Relaxed structures: Y3MnAl3Si2

Films of Y3MnAl3Si2 with (10-10) faces were cut to different thicknesses. Each has the bulk's composition, and bare surfaces. Indices refer to the conventional cell of the ordered crystal (P-62m). The in-plane lattice was held at the bulk's, and all atoms relaxed.

The (10-10) surface of Y3MnAl3Si2 (P-62m), 5.9 Å film, spin-polarized, not the ground state, relaxed in PBEsol:
9
Lattice="6.8248 0 0 0 4.1705 0 0 0 17.892" pbc="T T F"
Y 4.86 0 6.541
Si 6.767 2.085 6.933
Al 2.548 2.085 7.585
Y 0.594 0 8.946
Mn 3.469 0 8.946
Al 5.122 2.085 8.946
Al 2.548 2.085 10.307
Si 6.767 2.085 10.959
Y 4.86 0 11.351

The (10-10) surface of Y3MnAl3Si2 (P-62m), 11.8 Å film, spin-polarized, not the ground state, relaxed in PBEsol:
18
Lattice="6.8248 0 0 0 4.1705 0 0 0 23.7993" pbc="T T F"
Y 4.822 0 6.563
Si 6.75 2.085 6.947
Al 2.556 2.085 7.606
Y 0.598 0 8.864
Al 5.062 2.085 8.925
Mn 3.436 0 8.999
Al 2.621 2.085 10.355
Si 0.011 2.085 10.904
Y 4.854 0 11.411
Y 1.442 0 12.388
Si 3.424 2.085 12.895
Al 6.033 2.085 13.444
Mn 0.024 0 14.8
Y 4.011 0 14.935
Al 1.65 2.085 14.874
Al 5.969 2.085 16.193
Si 3.338 2.085 16.852
Y 1.409 0 17.237

The (10-10) surface of Y3MnAl3Si2 (P-62m), 17.7 Å film, spin-polarized, not the ground state, relaxed in PBEsol:
27
Lattice="6.8248 0 0 0 4.1705 0 0 0 29.7066" pbc="T T F"
Y 4.806 0 6.568
Si 6.737 2.085 6.945
Al 2.545 2.085 7.601
Y 0.589 0 8.86
Al 5.05 2.085 8.926
Mn 3.42 0 9.002
Al 2.609 2.085 10.34
Si 0.006 2.085 10.906
Y 4.846 0 11.395
Y 1.433 0 12.387
Si 3.431 2.085 12.888
Al 6.049 2.085 13.454
Mn 0.031 0 14.853
Y 4.015 0 14.853
Al 1.627 2.085 14.853
Al 6.049 2.085 16.253
Si 3.431 2.085 16.818
Y 1.433 0 17.319
Y 4.846 0 18.312
Si 0.006 2.085 18.8
Al 2.609 2.085 19.366
Mn 3.42 0 20.704
Y 0.589 0 20.847
Al 5.05 2.085 20.781
Al 2.545 2.085 22.106
Si 6.737 2.085 22.762
Y 4.806 0 23.139
